Relaxed structures: Ni4AuCuSn2

The amount of Fe in Ni4AuCuSn2 was varied, by putting it in place of one Ni atom (next to 1 Au, 3 Cu, 6 Ni and 4 Sn) in cells of 32 and 8 atoms. In each cell the atoms and the lattice relaxed.

Fe substituting for Ni (next to 1 Au, 3 Cu, 6 Ni and 4 Sn) in Ni4AuCuSn2 (R-3m), 6.25% Fe, spin-polarized, relaxed in PBEsol:
{"group": "R3m", "cell": {"a": 8.459, "c": 21.032}, "sites": [["Au", "3a", 0, 0, 0.5021], ["Au", "9b", 0.0132, 0.5066, 0.4994], ["Cu", "3a", 0, 0, 0.008], ["Cu", "9b", 0.0032, 0.5016, 0.9973], ["Fe", "3a", 0, 0, 0.3765], ["Ni", "3a", 0, 0, 0.1315], ["Ni", "3a", 0, 0, 0.6307], ["Ni", "3a", 0, 0, 0.8912], ["Ni", "9b", 0.0079, 0.5039, 0.8772], ["Ni", "9b", 0.0081, 0.504, 0.6271], ["Ni", "9b", 0.0082, 0.5041, 0.3705], ["Ni", "9b", 0.0086, 0.5043, 0.1152], ["Sn", "3a", 0, 0, 0.2554], ["Sn", "3a", 0, 0, 0.7513], ["Sn", "9b", 0.0071, 0.5035, 0.2498], ["Sn", "9b", 0.0108, 0.5054, 0.748]]}

Fe substituting for Ni (next to 1 Au, 3 Cu, 6 Ni and 4 Sn) in Ni4AuCuSn2 (R-3m), 25% Fe, spin-polarized, relaxed in PBEsol:
8
Lattice="2.1228 3.6767 0 2.1228 -3.6767 0 -2.1228 -1.2256 -7.0106" pbc="T T T"
Fe 0 -2.451 -6.211
Sn 0 0 -5.254
Ni 2.123 -1.226 -4.521
Au 2.123 1.226 -3.495
Ni 0 0 -2.501
Sn 2.123 -1.226 -1.75
Ni 2.123 1.226 -0.793
Cu 0 0 -0.013

Fe substituting for Ni (next to 1 Au, 3 Cu, 6 Ni and 4 Sn) in Ni4AuCuSn2 (R-3m), 25% Fe, spin-polarized, relaxed in r2SCAN:
8
Lattice="2.1404 3.7074 0 2.1404 -3.7074 0 -2.1404 -1.2358 -7.0586" pbc="T T T"
Fe 0 -2.472 -6.253
Sn 0 0 -5.291
Ni 2.14 -1.236 -4.525
Au 2.14 1.236 -3.524
Ni 0 0 -2.51
Sn 2.14 -1.236 -1.771
Ni 2.14 1.236 -0.824
Cu 0 0 -0.007
